Relaxed structures: Ba2TiSnO6

In Ba2TiSnO6, every Ti atom was replaced by Zr or Pb. Each began in the structure of Ba2TiSnO6, and the atoms and the lattice relaxed within its symmetry.

Ba2PbSnO6 (P4/mmm), unstable to distortion according to a learned potential, relaxed in r2SCAN (VASP):
{"group": "P4/mmm", "cell": {"a": 5.963, "c": 4.215}, "sites": [["Ba", "2f", 0, 0.5, 0], ["O", "1a", 0, 0, 0], ["O", "1c", 0.5, 0.5, 0], ["O", "4k", 0.2563, 0.2563, 0.5], ["Pb", "1b", 0, 0, 0.5], ["Sn", "1d", 0.5, 0.5, 0.5]]}

Ba2PbSnO6 (P4/mmm), unstable to distortion according to a learned potential, relaxed in PBEsol (VASP):
{"group": "P4/mmm", "cell": {"a": 5.945, "c": 4.204}, "sites": [["Ba", "2f", 0, 0.5, 0], ["O", "1a", 0, 0, 0], ["O", "1c", 0.5, 0.5, 0], ["O", "4k", 0.256, 0.256, 0.5], ["Pb", "1b", 0, 0, 0.5], ["Sn", "1d", 0.5, 0.5, 0.5]]}
